Relaxed structures: Bi3Sb

In Bi3Sb, every Sb atom was replaced by P, Ge, As or Pb. Each began in the structure of Bi3Sb, and the atoms and the lattice relaxed within its symmetry.

Bi3P (Cm), relaxed in PBE (GPAW):
{"group": "Cm", "cell": {"a": 8.161, "b": 4.337, "c": 7.535, "beta": 108.63}, "sites": [["Bi", "2a", 0.1433, 0.5, 0.8518], ["Bi", "2a", 0.1625, 0, 0.411], ["Bi", "2a", 0.3557, 0, 0.1189], ["P", "2a", 0.3385, 0.5, 0.6183]]}

Bi3Ge (Cm), relaxed in PBE (GPAW):
{"group": "Cm", "cell": {"a": 8.051, "b": 4.338, "c": 8.131, "beta": 113.91}, "sites": [["Bi", "2a", 0.1222, 0.5, 0.8322], ["Bi", "2a", 0.1608, 0, 0.3828], ["Bi", "2a", 0.3641, 0, 0.1387], ["Ge", "2a", 0.3528, 0.5, 0.6462]]}

Bi3As (Cm), relaxed in PBE (GPAW):
{"group": "Cm", "cell": {"a": 8.253, "b": 4.401, "c": 7.63, "beta": 108.27}, "sites": [["As", "2a", 0.3432, 0.5, 0.6172], ["Bi", "2a", 0.1448, 0.5, 0.8605], ["Bi", "2a", 0.1587, 0, 0.4049], ["Bi", "2a", 0.3533, 0, 0.1174]]}

Bi3Ge (Cm), held on the lattice of Bi3Sb, relaxed in PBE (GPAW):
{"group": "Cm", "cell": {"a": 8.408, "b": 4.529, "c": 7.848, "beta": 107.85}, "sites": [["Bi", "2a", 0.148, 0.5, 0.8635], ["Bi", "2a", 0.1653, 0, 0.4095], ["Bi", "2a", 0.3488, 0, 0.1144], ["Ge", "2a", 0.3379, 0.5, 0.6126]]}
